Crystal record: Cd8Pb (I4/mmm)

Cd8Pb was modelled from Al8Ge (I4/mmm) by replacing Ge by Pb, then replacing Al by Cd.

The geometry is from r2SCAN (500 eV cutoff) under symmetry constraints. Values from the hybrid HSE06, PBEsol and the machine-learned potential SevenNet-l3i5 follow a separate relaxation.

Computing times, on virtual CPUs of a shared Intel Xeon server
Method | k-points | One run
r2SCAN | 8×8×8 | 5.9 min on 2 CPUs
PBEsol | 8×8×8 | 2.9 min on 1 CPU
r2SCAN+SOC | 8×8×8 | 6.3 min on 4 CPUs
HSE06 | 8×8×8 | 3.1 min on 16 CPUs
SevenNet-l3i5 | n/a | 1.6 s on 1 CPU
One run is the wall time to compute the 9-atom cell from scratch, at fixed geometry with those k-points, plus any analysis of its bands, orbitals and charges, which differs between methods.

HSE06 tends to make a metal's bands too wide and its moments too large, so a GGA is often nearer to measurement. The density of states is a broadened average over interpolated bands, and can be 20% or more from the value at the Fermi level itself.

Formation energy (eV/atom): r2SCAN gives 0.041, HSE06 gives 0.017, PBEsol gives 0.037, SevenNet-l3i5 gives 0.035
Volume per atom (Å³): r2SCAN gives 22.97, HSE06 gives 23.50, PBEsol gives 22.17, SevenNet-l3i5 gives 24.34
Density of states at E_F (states/eV per atom): r2SCAN gives 0.29, HSE06 gives 0.27, PBEsol gives 0.30

It has no band gap in r2SCAN, and the states at the Fermi level are mainly Cd p and Cd s. It has none in HSE06 either. With 11×11×11 k-points in place of 8×8×8, r2SCAN gives a density of states at E_F of 0.33 states/eV per atom.

At 0 K, SevenNet-l3i5 finds it unstable against strain. In r2SCAN it is unstable against its elements.

The crystal is tetragonal, I4/mmm (No. 139), with a = 9.544 Å, c = 4.539 Å. Its sites are Cd 8h (0.326, 0.326, 0), 8i (0, 0.340, 0); Pb 2a (0, 0, 0).